Relaxed structures: TaGeSi

In TaGeSi, every Ge atom was replaced by Ga, As or Sn. Each began in the structure of TaGeSi, and the atoms and the lattice relaxed within its symmetry.

TaAsSi (P3212), relaxed in PBEsol (VASP):
{"group": "P3_212", "cell": {"a": 4.863, "c": 6.733}, "sites": [["As", "3a", 0.0136, 0.5068, 0], ["Si", "3a", 0.1667, 0.3335, "1/3"], ["Ta", "3a", 0.332, 0.166, 0]]}

TaSnSi (P3212), held on the lattice of TaGeSi, relaxed in PBEsol (VASP):
{"group": "P3_212", "cell": {"a": 4.853, "c": 6.644}, "sites": [["Si", "3a", 0.1703, 0.3406, "1/3"], ["Sn", "3a", 0.0006, 0.5003, 0], ["Ta", "3a", 0.3154, 0.1577, 0]]}
